Relaxed structures: Nb2CrFe3

In Nb2CrFe3, one Nb atom in 12 was replaced by Sc or Hf. All runs used one cell of 36 atoms, in which the atoms and the lattice relaxed.

Nb2CrFe3 (P63/mmc), spin-polarized, relaxed in r2SCAN (doubtful):
{"group": "P6_3/mmc", "cell": {"a": 4.888, "c": 7.983}, "sites": [["Cr", "2a", 0, 0, 0], ["Fe", "6h", 0.1697, 0.3393, 0.75], ["Nb", "4f", "1/3", "2/3", 0.0606]]}

Sc substituting for Nb in Nb2CrFe3 (P63/mmc), 1 in 12, spin-polarized, relaxed in r2SCAN (doubtful):
{"group": "P31m", "cell": {"a": 8.48, "c": 7.999}, "sites": [["Cr", "3c", 0, 0.3335, 0.4997], ["Cr", "3c", 0, 0.3377, 0.0006], ["Fe", "3c", 0, 0.1645, 0.2492], ["Fe", "3c", 0, 0.5031, 0.749], ["Fe", "6d", 0.1637, 0.8293, 0.7503], ["Fe", "6d", 0.1702, 0.5032, 0.2508], ["Nb", "1a", 0, 0, 0.5569], ["Nb", "2b", "1/3", "2/3", 0.5595], ["Nb", "2b", "1/3", "2/3", 0.9393], ["Nb", "3c", 0, 0.6642, 0.0618], ["Nb", "3c", 0, 0.6668, 0.4399], ["Sc", "1a", 0, 0, 0.9382]]}

Sc substituting for Nb in Nb2CrFe3 (P63/mmc), 1 in 12, spin-polarized, relaxed in PBEsol:
{"group": "P31m", "cell": {"a": 8.318, "c": 7.633}, "sites": [["Cr", "3c", 0, 0.6631, 0.9983], ["Cr", "3c", 0, 0.6671, 0.5021], ["Fe", "3c", 0, 0.4956, 0.2504], ["Fe", "3c", 0, 0.8373, 0.7484], ["Fe", "6d", 0.1634, 0.3352, 0.2508], ["Fe", "6d", 0.1716, 0.6668, 0.7499], ["Nb", "1a", 0, 0, 0.4384], ["Nb", "2b", "1/3", "2/3", 0.062], ["Nb", "2b", "1/3", "2/3", 0.4378], ["Nb", "3c", 0, 0.3327, 0.9369], ["Nb", "3c", 0, 0.3345, 0.5625], ["Sc", "1a", 0, 0, 0.0622]]}

Hf substituting for Nb in Nb2CrFe3 (P63/mmc), 1 in 12, spin-polarized, relaxed in r2SCAN (doubtful):
{"group": "P31m", "cell": {"a": 8.478, "c": 7.997}, "sites": [["Cr", "3c", 0, 0.6636, 0.9996], ["Cr", "3c", 0, 0.6671, 0.4998], ["Fe", "3c", 0, 0.4972, 0.2505], ["Fe", "3c", 0, 0.8355, 0.7511], ["Fe", "6d", 0.1639, 0.3342, 0.2497], ["Fe", "6d", 0.17, 0.6672, 0.7491], ["Hf", "1a", 0, 0, 0.0624], ["Nb", "1a", 0, 0, 0.446], ["Nb", "2b", "1/3", "2/3", 0.0607], ["Nb", "2b", "1/3", "2/3", 0.4397], ["Nb", "3c", 0, 0.3334, 0.5602], ["Nb", "3c", 0, 0.3366, 0.9382]]}

Hf substituting for Nb in Nb2CrFe3 (P63/mmc), 1 in 12, spin-polarized, relaxed in PBEsol:
{"group": "P31m", "cell": {"a": 8.318, "c": 7.639}, "sites": [["Cr", "3c", 0, 0.6636, 0.9988], ["Cr", "3c", 0, 0.6671, 0.5016], ["Fe", "3c", 0, 0.4954, 0.2504], ["Fe", "3c", 0, 0.8371, 0.7492], ["Fe", "6d", 0.1631, 0.3348, 0.2505], ["Fe", "6d", 0.1717, 0.6672, 0.7495], ["Hf", "1a", 0, 0, 0.0632], ["Nb", "1a", 0, 0, 0.4429], ["Nb", "2b", "1/3", "2/3", 0.0618], ["Nb", "2b", "1/3", "2/3", 0.437], ["Nb", "3c", 0, 0.3347, 0.5623], ["Nb", "3c", 0, 0.3351, 0.9364]]}
